Monoclinic Pb2Sn6Se7S from first principles

Pb2Sn6Se7S was built from PbSn3S4 (Pm) by replacing 87.5% of the S by Se in an ordered pattern.

How was it computed?
VASP relaxed the cell in r2SCAN+rVV10, with PBE PAW potentials (S, Se, Sn_d, Pb_d), a 450 eV cutoff, Gaussian smearing of 0.02 eV. That geometry also served for the hybrid HSE06 (VASP). A copy was also relaxed with rev-vdW-DF2 (VASP).

Computing times, on virtual CPUs of a shared Intel Xeon server
Method | k-points | One run
r2SCAN+rVV10 (VASP) | 4×4×3 | 5.3 min on 8 CPUs
rev-vdW-DF2 (VASP) | 4×4×3 | 2.5 min on 8 CPUs
r2SCANh (VASP) | 2×2×2 | 3.2 min on 16 CPUs
HSE06 (VASP) | 2×2×2 | 3.7 min on 16 CPUs
One run is the wall time to compute the 16-atom cell from scratch, at fixed geometry with those k-points, plus any analysis of its bands, orbitals and charges, which differs between methods.

Spin-orbit coupling is left out of the properties listed below, though the crystal holds Pb. The formation energy's elemental references include the S8 molecule.

Where are the atoms?
The crystal is monoclinic (Cm). Its primitive cell in extended XYZ format, in Å:
16
Lattice="-6.3422 4.232 0.0724 -6.3422 -4.232 0.0724 3.2325 0 7.9953" pbc="T T T"
Se -8.511 0 2.92
Se -0.531 0 6.833
Se -6.849 0 6.95
Se -3.666 -2.133 5.734
Se -3.666 2.133 5.734
Se -5.262 -2.101 1.831
Se -5.262 2.101 1.831
S -2.235 0 2.976
Sn -11.021 0 3.989
Sn -4.684 0 3.89
Sn -9.252 2.098 0.618
Sn -9.252 -2.098 0.618
Sn -1.26 2.027 4.492
Sn -1.26 -2.027 4.492
Pb 3.164 0 7.837
Pb -3.16 0 7.922

What does the calculation predict?
Property | Method and value
Band gap (eV) | r2SCAN+rVV10 gives 0.64, HSE06 gives 0.88, rev-vdW-DF2 gives 0.50
Formation energy (eV/atom) | r2SCAN+rVV10 gives −0.514, rev-vdW-DF2 gives −0.496
Volume per atom (Å³) | r2SCAN+rVV10 gives 26.95, rev-vdW-DF2 gives 27.10
Harmonic-mean electron mass (m_e) | r2SCAN+rVV10 gives 0.200, rev-vdW-DF2 gives 0.205

In r2SCAN+rVV10 the gap is indirect; the valence edge is mainly Se p and Sn s; the conduction edge is mainly Sn p and Pb p.